Relaxed structures: Sn5S2Te3

Biaxial strain was applied to Sn5S2Te3 in the (001) plane. Positive strain is tensile. Indices refer to the conventional cell of the ordered crystal (Cm). On the cubic axes of the simpler crystal in which S and Te aren't told apart, (001) is of the type {111}. The atoms and the rest of the lattice relaxed, so that the only stress is the imposed one.

Sn5S2Te3 (Cm), relaxed in PBEsol (our DFT code):
{"group": "Cm", "cell": {"a": 7.452, "b": 4.301, "c": 17.553, "beta": 98.1}, "sites": [["S", "2a", 0.0205, 0.5, 0.5062], ["S", "2a", 0.3178, 0, 0.898], ["Sn", "2a", 0.0056, 0, 0.9842], ["Sn", "2a", 0.1137, 0.5, 0.8113], ["Sn", "2a", 0.208, 0, 0.5929], ["Sn", "2a", 0.3174, 0.5, 0.4199], ["Sn", "2a", 0.4127, 0, 0.2021], ["Te", "2a", 0.1201, 0, 0.3112], ["Te", "2a", 0.2142, 0.5, 0.093], ["Te", "2a", 0.417, 0.5, 0.7021]]}

Sn5S2Te3 (Cm), relaxed in vdW-DF2 (VASP) (doubtful: it relaxed to a cell whose proportions differ from the given one's by over 8%):
{"group": "Cm", "cell": {"a": 8.473, "b": 4.501, "c": 18.444, "beta": 95.87}, "sites": [["S", "2a", 0.2746, 0, 0.8945], ["S", "2a", 0.4764, 0, 0.5016], ["Sn", "2a", 0.0411, 0, 0.9898], ["Sn", "2a", 0.1458, 0.5, 0.8131], ["Sn", "2a", 0.2437, 0, 0.5973], ["Sn", "2a", 0.3476, 0.5, 0.4204], ["Sn", "2a", 0.4386, 0, 0.2054], ["Te", "2a", 0.0953, 0, 0.3067], ["Te", "2a", 0.1906, 0.5, 0.0925], ["Te", "2a", 0.3934, 0.5, 0.6997]]}

Sn5S2Te3 (Cm), relaxed in r2SCAN (our DFT code):
{"group": "Cm", "cell": {"a": 7.508, "b": 4.352, "c": 18.222, "beta": 98.44}, "sites": [["S", "2a", 0.0204, 0.5, 0.4969], ["S", "2a", 0.3168, 0, 0.8896], ["Sn", "2a", 0.0069, 0, 0.9927], ["Sn", "2a", 0.1122, 0.5, 0.8169], ["Sn", "2a", 0.2085, 0, 0.6004], ["Sn", "2a", 0.3167, 0.5, 0.4245], ["Sn", "2a", 0.4145, 0, 0.2092], ["Te", "2a", 0.1206, 0, 0.3052], ["Te", "2a", 0.2138, 0.5, 0.0889], ["Te", "2a", 0.4167, 0.5, 0.6968]]}

Sn5S2Te3 (Cm), -2% biaxial strain in the (001) plane, relaxed in PBEsol (our DFT code):
{"group": "Cm", "cell": {"a": 7.3, "b": 4.215, "c": 17.933, "beta": 97.79}, "sites": [["S", "2a", 0.0161, 0.5, 0.5061], ["S", "2a", 0.3135, 0, 0.8981], ["Sn", "2a", 0.0089, 0, 0.9849], ["Sn", "2a", 0.1174, 0.5, 0.8109], ["Sn", "2a", 0.2118, 0, 0.5933], ["Sn", "2a", 0.3203, 0.5, 0.4193], ["Sn", "2a", 0.4146, 0, 0.2021], ["Te", "2a", 0.1176, 0, 0.3111], ["Te", "2a", 0.2119, 0.5, 0.0931], ["Te", "2a", 0.4148, 0.5, 0.7021]]}

Sn5S2Te3 (Cm), -1% biaxial strain in the (001) plane, relaxed in PBEsol (our DFT code):
{"group": "Cm", "cell": {"a": 7.375, "b": 4.258, "c": 17.738, "beta": 97.94}, "sites": [["S", "2a", 0.017, 0.5, 0.5061], ["S", "2a", 0.3144, 0, 0.8981], ["Sn", "2a", 0.0082, 0, 0.9846], ["Sn", "2a", 0.1168, 0.5, 0.8111], ["Sn", "2a", 0.2109, 0, 0.5931], ["Sn", "2a", 0.3198, 0.5, 0.4196], ["Sn", "2a", 0.4143, 0, 0.2021], ["Te", "2a", 0.1181, 0, 0.3111], ["Te", "2a", 0.2123, 0.5, 0.0931], ["Te", "2a", 0.4152, 0.5, 0.7021]]}

Sn5S2Te3 (Cm), +1% biaxial strain in the (001) plane, relaxed in PBEsol (our DFT code):
{"group": "Cm", "cell": {"a": 7.524, "b": 4.344, "c": 17.396, "beta": 98.3}, "sites": [["S", "2a", 0.0267, 0.5, 0.5064], ["S", "2a", 0.3238, 0, 0.8982], ["Sn", "2a", 0.0014, 0, 0.9839], ["Sn", "2a", 0.1084, 0.5, 0.8113], ["Sn", "2a", 0.203, 0, 0.5926], ["Sn", "2a", 0.3127, 0.5, 0.42], ["Sn", "2a", 0.41, 0, 0.202], ["Te", "2a", 0.1235, 0, 0.3113], ["Te", "2a", 0.2173, 0.5, 0.0931], ["Te", "2a", 0.4202, 0.5, 0.7022]]}

Sn5S2Te3 (Cm), +1% biaxial strain in the (001) plane, relaxed in r2SCAN (our DFT code):
{"group": "Cm", "cell": {"a": 7.964, "b": 4.386, "c": 17.49, "beta": 97.18}, "sites": [["S", "2a", 0.0488, 0.5, 0.5086], ["S", "2a", 0.3471, 0, 0.9015], ["Sn", "2a", 0.0897, 0.5, 0.8087], ["Sn", "2a", 0.188, 0, 0.5916], ["Sn", "2a", 0.2931, 0.5, 0.4165], ["Sn", "2a", 0.3977, 0, 0.2], ["Sn", "2a", 0.4875, 0.5, 0.9842], ["Te", "2a", 0.1344, 0, 0.3109], ["Te", "2a", 0.2295, 0.5, 0.0957], ["Te", "2a", 0.431, 0.5, 0.7033]]}

Sn5S2Te3 (Cm), +2% biaxial strain in the (001) plane, relaxed in PBEsol (our DFT code):
{"group": "Cm", "cell": {"a": 7.598, "b": 4.387, "c": 17.23, "beta": 98.48}, "sites": [["S", "2a", 0.031, 0.5, 0.5067], ["S", "2a", 0.328, 0, 0.8985], ["Sn", "2a", 0.1047, 0.5, 0.8113], ["Sn", "2a", 0.1997, 0, 0.5922], ["Sn", "2a", 0.3092, 0.5, 0.42], ["Sn", "2a", 0.4079, 0, 0.2018], ["Sn", "2a", 0.4984, 0.5, 0.9835], ["Te", "2a", 0.126, 0, 0.3113], ["Te", "2a", 0.2197, 0.5, 0.0933], ["Te", "2a", 0.4225, 0.5, 0.7023]]}

Sn5S2Te3 (Cm), +2% biaxial strain in the (001) plane, relaxed in vdW-DF2 (VASP) (doubtful: it relaxed to a cell whose proportions differ from the given one's by over 8%):
{"group": "Cm", "cell": {"a": 8.637, "b": 4.592, "c": 18.128, "beta": 96.42}, "sites": [["S", "2a", 0.0578, 0.5, 0.5093], ["S", "2a", 0.3566, 0, 0.9022], ["Sn", "2a", 0.0827, 0.5, 0.8075], ["Sn", "2a", 0.1816, 0, 0.5915], ["Sn", "2a", 0.285, 0.5, 0.415], ["Sn", "2a", 0.389, 0, 0.1994], ["Sn", "2a", 0.4805, 0.5, 0.9843], ["Te", "2a", 0.1401, 0, 0.3111], ["Te", "2a", 0.2362, 0.5, 0.0969], ["Te", "2a", 0.4374, 0.5, 0.7038]]}

Sn5S2Te3 (Cm), +2% biaxial strain in the (001) plane, relaxed in r2SCAN (our DFT code):
{"group": "Cm", "cell": {"a": 8.043, "b": 4.43, "c": 17.339, "beta": 97.36}, "sites": [["S", "2a", 0.0505, 0.5, 0.5087], ["S", "2a", 0.3489, 0, 0.9014], ["Sn", "2a", 0.0882, 0.5, 0.8089], ["Sn", "2a", 0.1869, 0, 0.5916], ["Sn", "2a", 0.2912, 0.5, 0.4168], ["Sn", "2a", 0.3965, 0, 0.2001], ["Sn", "2a", 0.4862, 0.5, 0.984], ["Te", "2a", 0.1356, 0, 0.3108], ["Te", "2a", 0.2308, 0.5, 0.0956], ["Te", "2a", 0.4323, 0.5, 0.7031]]}

Sn5S2Te3 (Cm), +2% biaxial strain in the (001) plane, relaxed in LDA (CP2K):
{"group": "Cm", "cell": {"a": 7.626, "b": 4.357, "c": 17.087, "beta": 98.28}, "sites": [["S", "2a", 0.0372, 0.5, 0.507], ["S", "2a", 0.3343, 0, 0.8989], ["Sn", "2a", 0.0997, 0.5, 0.8108], ["Sn", "2a", 0.1954, 0, 0.5923], ["Sn", "2a", 0.3039, 0.5, 0.4193], ["Sn", "2a", 0.4037, 0, 0.2015], ["Sn", "2a", 0.494, 0.5, 0.9839], ["Te", "2a", 0.1294, 0, 0.3112], ["Te", "2a", 0.2231, 0.5, 0.0938], ["Te", "2a", 0.4262, 0.5, 0.7025]]}

Sn5S2Te3 (Cm), +2% biaxial strain in the (001) plane, other dimensions held, relaxed in PBEsol (our DFT code):
{"group": "Cm", "cell": {"a": 7.598, "b": 4.387, "c": 17.565, "beta": 98.27}, "sites": [["S", "2a", 0.033, 0.5, 0.5068], ["S", "2a", 0.3303, 0, 0.8989], ["Sn", "2a", 0.1026, 0.5, 0.8108], ["Sn", "2a", 0.1984, 0, 0.5925], ["Sn", "2a", 0.3071, 0.5, 0.4191], ["Sn", "2a", 0.407, 0, 0.2016], ["Sn", "2a", 0.4975, 0.5, 0.9842], ["Te", "2a", 0.1268, 0, 0.311], ["Te", "2a", 0.2209, 0.5, 0.0938], ["Te", "2a", 0.4234, 0.5, 0.7024]]}

Sn5S2Te3 (Cm), +2% biaxial strain in the (001) plane, other dimensions held, relaxed in r2SCAN (our DFT code):
{"group": "Cm", "cell": {"a": 8.043, "b": 4.43, "c": 17.652, "beta": 97.13}, "sites": [["S", "2a", 0.052, 0.5, 0.5091], ["S", "2a", 0.3509, 0, 0.9021], ["Sn", "2a", 0.0867, 0.5, 0.8082], ["Sn", "2a", 0.1864, 0, 0.5916], ["Sn", "2a", 0.2891, 0.5, 0.4158], ["Sn", "2a", 0.3954, 0, 0.1998], ["Sn", "2a", 0.4861, 0.5, 0.9843], ["Te", "2a", 0.1357, 0, 0.3108], ["Te", "2a", 0.2319, 0.5, 0.0962], ["Te", "2a", 0.4328, 0.5, 0.7034]]}
